Tetragonal MgHg3SeTe3 from first principles

This crystal was modelled from CdHg3SeTe3 (P4/mmm; itself made from HgTe by substitution) by replacing Cd by Mg.

How was it computed?
The geometry is from PBEsol (Quantum ESPRESSO, 45 Ry cutoff) under symmetry constraints. Values from the machine-learned potential MACE-MPA-0 follow a separate relaxation.

Computing times, on virtual CPUs of a shared server
Method | k-points | One run
PBEsol (Quantum ESPRESSO) | 6×6×6 | 2.2 min on 4 CPUs
MACE-MPA-0 | n/a | under 1 s on 1 CPU
One run is the wall time to compute the 8-atom cell from scratch, at fixed geometry with those k-points, plus any analysis of its bands, orbitals and charges, which differs between methods.

A machine-learned potential finds that this structure, once disturbed, distorts and gains at least 91 meV per atom. The density of states is a broadened average over interpolated bands, and can be 20% or more from the value at the Fermi level itself. In a related crystal, the density of states at E_F still moved on a denser k-mesh.

Where are the atoms?
The crystal is tetragonal (P4/mmm). Its primitive cell in extended XYZ format, in Å:
8
Lattice="5.9302 0 0 0 5.9302 0 0 0 5.8895" pbc="T T T"
Se 0 0 0
Mg 0 0 2.945
Te 2.965 0 2.945
Te 2.965 2.965 0
Te 0 2.965 2.945
Hg 0 2.965 0
Hg 2.965 0 0
Hg 2.965 2.965 2.945

What is known of its stability?
At 0 K, MACE-MPA-0 finds it unstable, with imaginary vibration at the zone centre (down to 101i cm⁻¹).

What does the calculation predict?
Method | Formation energy (eV/atom) | Volume per atom (Å³) | Bulk modulus (GPa) | Density of states at E_F (states/eV per atom)
PBEsol | −0.251 | 25.89 | n/a | 0.45
MACE-MPA-0 | −0.239 | 27.97 | 44 | n/a

It has no band gap in PBEsol.